Relaxed structures: YNbO4

In YNbO4, one Y atom in 4 was replaced by Ca, Sc or Pb. All runs used one cell of 24 atoms, in which the atoms and the lattice relaxed.

Ca substituting for Y in YNbO4 (P2/c), 1 in 4, relaxed in PBEsol (VASP):
24
Lattice="-4.8356 0 5.0524 5.0812 -5.4166 0.2446 5.0812 5.4166 0.2446" pbc="T T T"
O 2.492 -0.432 0.343
O 7.643 -0.419 0.654
Nb 1.312 -1.608 1.128
Y 3.861 -4.111 1.266
Ca 3.861 1.296 1.266
Nb 6.411 -1.608 1.404
O 0.079 -0.419 1.878
O 5.23 -0.432 2.188
O 2.603 -2.407 2.385
O 0.176 2.374 2.513
O 2.54 3.038 2.463
O 5.294 2.459 2.798
O 2.671 -4.983 3.044
O 2.638 0.376 3.062
Y -1.1 -1.302 3.677
Nb 1.443 -3.792 3.792
Nb 1.443 1.584 3.792
Y 3.987 -1.302 3.907
O 0.248 0.376 4.522
O 5.297 0.433 4.785
O 2.673 -2.958 5.03
O 2.71 2.374 5.071
O 0.346 3.038 5.121
O 0.284 -2.407 5.199

Sc substituting for Y in YNbO4 (P2/c), 1 in 4, relaxed in PBEsol (VASP):
24
Lattice="-4.7793 0 4.9623 5.0416 -5.356 0.2586 5.0416 5.356 0.2586" pbc="T T T"
O 2.557 -0.395 0.443
O 7.546 -0.385 0.594
Nb 1.295 -1.588 1.133
Y 3.835 -4.07 1.261
Sc 3.835 1.255 1.261
Nb 6.374 -1.588 1.389
O 0.124 -0.385 1.928
O 5.113 -0.395 2.078
O 2.545 -2.374 2.43
O 2.589 2.994 2.393
O 0.192 2.381 2.47
O 5.203 2.309 2.681
O 2.7 0.463 2.939
O 2.641 -4.973 2.98
Y -1.084 -1.285 3.63
Nb 1.445 -3.772 3.742
Nb 1.445 1.578 3.742
Y 3.975 -1.285 3.853
O 0.19 0.463 4.545
O 5.291 0.383 4.762
O -2.313 2.309 4.803
O 2.698 2.381 5.014
O 0.345 -2.374 5.053
O 0.301 2.994 5.091

Pb substituting for Y in YNbO4 (P2/c), 1 in 4, relaxed in PBEsol (VASP):
24
Lattice="-4.8339 0 5.005 5.1112 -5.4682 0.2722 5.1112 5.4682 0.2722" pbc="T T T"
O 2.541 -0.471 0.357
O 7.685 -0.462 0.702
Nb 1.338 -1.643 1.143
Y 3.89 -4.157 1.282
Pb 3.89 1.253 1.282
Nb 6.442 -1.643 1.422
O 0.095 -0.462 1.863
O 5.239 -0.471 2.208
O 2.604 -2.394 2.455
O 0.19 2.387 2.463
O 2.549 3.105 2.514
O 5.341 2.428 2.753
O 2.714 -5.005 3.056
O 2.66 0.423 3.064
Y -1.071 -1.313 3.635
Nb 1.473 -3.834 3.785
Nb 1.473 1.693 3.785
Y 4.017 -1.313 3.935
O 0.286 0.423 4.506
O 5.343 0.463 4.787
O 2.717 -3.04 5.089
O 0.342 -2.394 5.115
O 2.757 2.387 5.107
O 0.397 3.105 5.056
